Monoclinic TaPt2S5Te from first principles

TaPt2S5Te was derived from TaPt2Se5Te (Cm; itself made from PtSe2 by substitution) by replacing Se by S.

The DFT code relaxed the cell in r2SCAN+D3(BJ), with the DFT code's soft PAW datasets, plane waves to 500 eV, Gaussian smearing of 0.1 eV. A copy was also relaxed with the hybrid HSE06+D3(BJ) and rVV10.

Computing times, on virtual CPUs of a shared AMD EPYC server
Method | k-points | One run
r2SCAN+D3(BJ) | 9×9×4 | 2.8 min on 1 CPU
rVV10 | 9×9×4 | 1.7 min on 1 CPU
r2SCAN+D3(BJ)-ATM | 9×9×4 | 1.9 min on 1 CPU
HISS | 9×9×4 | 96 s on 8 CPUs
HSE06+D3(BJ) | 9×9×4 | 86 s on 8 CPUs
One run is the wall time to compute the 9-atom cell from scratch, at fixed geometry with those k-points, plus any analysis of its bands, orbitals and charges, which differs between methods.

The formation energy's elemental references include the S8 molecule. HSE06+D3(BJ): In tests on layered crystals, this functional made a layer's own lattice about 1% too small, and put the layers about 3% too close. HSE06+D3(BJ) tends to make a metal's bands too wide and its moments too large, so a GGA is often nearer to measurement. The density of states is a broadened average over interpolated bands, and can be 20% or more from the value at the Fermi level itself.

data_TaPt2S5Te
_symmetry_space_group_name_H-M 'Cm'
_symmetry_Int_Tables_number 8
_cell_length_a 13.228
_cell_length_b 3.508
_cell_length_c 8.293
_cell_angle_alpha 90
_cell_angle_beta 105.35
_cell_angle_gamma 90
loop_
_atom_site_label
_atom_site_fract_x
_atom_site_fract_y
_atom_site_fract_z
S1 0.2819 0 0.3773
S2 0.0291 0 0.3031
S3 0.9816 0 0.6246
S4 0.6158 0 0.0322
S5 0.3668 0 0.9759
Te1 0.704 0 0.668
Ta1 0.376 0 0.6943
Pt1 0.9895 0 0.9841
Pt2 0.6554 0 0.3404

Property | r2SCAN+D3(BJ) | HSE06+D3(BJ) | rVV10
Formation energy (eV/atom) | −0.588 | −0.591 | −0.523
Volume per atom (Å³) | 20.61 | 18.93 | 21.52
Bulk modulus (GPa) | n/a | n/a | 44
Density of states within 0.4 eV of E_F (states/eV per atom) | 0.24 | 0.17 | 0.30
Shear modulus (GPa) | n/a | n/a | 24

It has no band gap in r2SCAN+D3(BJ), and the states at the Fermi level are mainly S p and Pt d. It has none in HISS or HSE06+D3(BJ) either.

At 0 K, r2SCAN+D3(BJ) finds no imaginary vibration at the zone centre.